Relaxed structures: Ti4C3N

One point defect at a time was put into Ti4C3N: N vacancy; Ti vacancy (next to 4 C and 2 N); O interstitial. The perfect cell has 32 atoms. Its lattice was held, and the atoms relaxed.

A neutral Ti vacancy (next to 4 C and 2 N) in Ti4C3N (Pm-3m), 32-atom cell, relaxed in PBEsol (VASP):
{"group": "I4/mmm", "cell": {"a": 8.541, "c": 8.541}, "sites": [["C", "8f", 0.25, 0.25, 0.25], ["C", "8i", 0, 0.256, 0], ["C", "8j", 0, 0.2507, 0.5], ["N", "4d", 0, 0.5, 0.25], ["N", "4e", 0, 0, 0.261], ["Ti", "2b", 0, 0, 0.5], ["Ti", "4c", 0, 0.5, 0], ["Ti", "8h", 0.2482, 0.2482, 0], ["Ti", "16n", 0, 0.2463, 0.2478]]}

A neutral O interstitial in Ti4C3N (Pm-3m), 32-atom cell, relaxed in PBEsol (VASP):
33
Lattice="4.2707 4.2707 -4.2707 4.2707 -4.2707 4.2707 4.2707 -4.2707 -4.2707" pbc="T T T"
C 8.646 -0.145 -6.529
C 6.402 -2.143 -6.395
Ti 8.543 -4.262 -4.259
C 10.672 -4.282 -4.257
N 4.284 -2.134 -4.262
Ti 6.415 -2.128 -4.26
Ti 4.279 0.027 -4.271
N 4.284 2.121 -4.264
N 8.555 -2.148 -4.248
Ti 10.685 -2.146 -4.241
C 6.356 -0.045 -4.199
Ti 8.591 -0.115 -4.11
Ti 10.588 -4.321 -2.164
Ti 4.32 -1.997 -2.228
Ti 4.288 2.072 -2.153
Ti 8.543 -6.416 -2.104
Ti 6.465 -4.295 -2.138
C 8.532 -4.278 -2.121
Ti 8.55 -2.158 -2.086
C 6.398 -2.141 -2.121
Ti 2.147 -0.002 -2.115
C 4.277 0.012 -2.125
Ti 6.418 -0.001 -2.115
C 8.548 -0.011 -2.102
O 3.688 -3.611 -1.454
C 6.398 -4.278 0.016
Ti 2.161 -2.123 0.034
Ti 6.35 -2.146 0.012
C 2.149 -0.015 0.01
Ti 8.559 -0.04 -0.042
N 4.306 -2.062 0.095
C 6.356 -6.356 2.112
C 2.149 -2.148 2.143
